CuP2MoSe6 (C2)

CuP2MoSe6 was built from CuP2CrSe6 (C2) by replacing Cr by Mo.

VASP relaxed the cell in r2SCAN+rVV10, with PBE PAW potentials (P, Cu, Se, Mo_sv), a 500 eV cutoff, Gaussian smearing of 0.1 eV. That geometry also served for the hybrid HSE06 (VASP). A copy was also relaxed with rev-vdW-DF2 (VASP).

Computing times, on virtual CPUs of a shared AMD EPYC server
Method | k-points | One run
r2SCAN+rVV10 (VASP) | 6×6×5 | not given
rev-vdW-DF2 (VASP) | 6×6×5 | not given
MVS (VASP) | 6×6×5 | not given
B3PW91 (VASP) | 3×3×3 | not given
HSE06 (VASP) | 6×6×6 | not given
PBEsol+DMFT (w2dynamics) | 6×6×6 | 23 min on 8 CPUs
One run is the wall time to compute the 10-atom cell from scratch, at fixed geometry with those k-points, plus any analysis of its bands, orbitals and charges, which differs between methods. HSE06 (VASP) takes its exact exchange from every second k-point along each axis. DMFT's k-points and times are for primitive cells, which can have fewer atoms, and one run covers its bands and all the iterations of its loop.

The formation energy's elemental references include orthorhombic P. The spins were started parallel, and another order may lie lower.

data_CuP2MoSe6
_symmetry_space_group_name_H-M 'C2'
_symmetry_Int_Tables_number 5
_cell_length_a 6.257
_cell_length_b 10.924
_cell_length_c 6.968
_cell_angle_alpha 90
_cell_angle_beta 106.74
_cell_angle_gamma 90
loop_
_atom_site_label
_atom_site_fract_x
_atom_site_fract_y
_atom_site_fract_z
P1 0.0515 0.327 0.1652
Mo1 0 0.6585 0
Cu1 0 0.0234 0
Se1 0.2374 0.8239 0.2459
Se2 0.2476 0.4969 0.248
Se3 0.2562 0.1593 0.2518

Property | Method and value
Band gap (eV) | r2SCAN+rVV10 gives 0.48, HSE06 gives 1.16, rev-vdW-DF2 gives 0.00
Formation energy (eV/atom) | r2SCAN+rVV10 gives −0.225, rev-vdW-DF2 gives −0.090
Spin moment per atom (μB) | r2SCAN+rVV10 gives 0.30, HSE06 gives 0.30, rev-vdW-DF2 gives 0.29
Volume per atom (Å³) | r2SCAN+rVV10 gives 22.80, rev-vdW-DF2 gives 22.61
Harmonic-mean electron mass (m_e) | r2SCAN+rVV10 gives 1.180
Harmonic-mean hole mass (m_e) | r2SCAN+rVV10 gives 0.90

In r2SCAN+rVV10 the valence edge is mainly Se p and Cu d; the conduction edge is mainly Mo d and Se p. The hybrid B3PW91 in the program VASP disagrees on the band gap, giving 1.50 eV. Dynamical mean-field theory (PBEsol+DMFT in w2dynamics; U = 3.2 eV and J = 0.53 eV on Mo d; a static U of 2 eV on P p and 3 eV on Se p) describes the paramagnet at 600 K. Such results depend on U and J, and a gap is typically 0.6 eV off. The paramagnet is an insulator, whose states are 20% Mo d just below the gap and 71% just above. It has a gap of about 0.8 eV and unscreened d moments of up to 2.7 μB.